Relaxed structures: Cu2RhAl3

In Cu2RhAl3, every Rh atom was replaced by Co or Ir. Each began in the structure of Cu2RhAl3, and the atoms and the lattice relaxed within its symmetry.

Cu2RhAl3 (P4/mmm), relaxed in PBEsol (GPAW):
{"group": "P4/mmm", "cell": {"a": 3.021, "c": 8.617}, "sites": [["Al", "1d", 0.5, 0.5, 0.5], ["Al", "2h", 0.5, 0.5, 0.1667], ["Cu", "2g", 0, 0, 0.3346], ["Rh", "1a", 0, 0, 0]]}

Cu2CoAl3 (P4/mmm), spin-polarized, relaxed in r2SCAN (VASP):
{"group": "P4/mmm", "cell": {"a": 2.9, "c": 8.84}, "sites": [["Al", "1d", 0.5, 0.5, 0.5], ["Al", "2h", 0.5, 0.5, 0.1528], ["Co", "1a", 0, 0, 0], ["Cu", "2g", 0, 0, 0.3269]]}

Cu2IrAl3 (P4/mmm), relaxed in r2SCAN (VASP):
{"group": "P4/mmm", "cell": {"a": 3.002, "c": 8.718}, "sites": [["Al", "1d", 0.5, 0.5, 0.5], ["Al", "2h", 0.5, 0.5, 0.17], ["Cu", "2g", 0, 0, 0.3369], ["Ir", "1a", 0, 0, 0]]}
